Trigonal Cs3KH4S4 from first principles

Cs3KH4S4 was modelled from KHS (R3m) by replacing 75% of the K by Cs in an ordered pattern.

r2SCAN: meta-GGA DFT (our DFT code), gave the structure
HSE06: hybrid DFT (Quantum ESPRESSO), at the r2SCAN geometry
PBEsol: plane-wave DFT (our DFT code), relaxed for itself

Computing times, on virtual CPUs of a shared Intel Xeon server
Method | k-points | One run
r2SCAN (our DFT code) | 4×4×4 | 2.7 min on 1 CPU
PBEsol (our DFT code) | 4×4×4 | 1.7 min on 1 CPU
HSE06 (Quantum ESPRESSO) | 2×2×2 | not given
One run is the wall time to compute the 12-atom cell from scratch, at fixed geometry with those k-points, plus any analysis of its bands, orbitals and charges, which differs between methods.

The formation energy's elemental references include the S8 molecule.

The crystal is trigonal (R3m). Its primitive cell in POSCAR format:
Cs3KH4S4
1.0
0 6.2628 3.4822
-5.4237 -3.1314 3.4822
5.4237 -3.1314 3.4822
H S Cs K
4 4 3 1
Direct
0.3676 0.3676 0.3703
0.3676 0.8703 0.8676
0.8703 0.3676 0.8676
0.8762 0.8762 0.3762
0.5012 0.5012 0.488
0.5012 0.988 0.0012
0.988 0.5012 0.0012
0.0048 0.0048 0.5048
0.002 0.002 0.0038
0.002 0.5038 0.502
0.5038 0.002 0.502
0.5033 0.5033 0.0033

Property | r2SCAN | HSE06 | PBEsol
Band gap (eV) | 3.55 | 4.10 | 2.96
Formation energy (eV/atom) | −0.913 | n/a | −0.795
Volume per atom (Å³) | 29.57 | n/a | 28.13
Bulk modulus (GPa) | n/a | n/a | 12
Harmonic-mean electron mass (m_e) | 0.409 | n/a | 0.379

In r2SCAN the gap is direct in this ordered cell; the valence edge is mainly S p. The machine-learned potential SevenNet-0 has no result, as it relaxes the crystal to another structure.

At 0 K, r2SCAN finds a vibration that is very soft or unstable. Its r2SCAN energy of mixing from KHS and CsHS in the R3m structure is +17 meV/atom.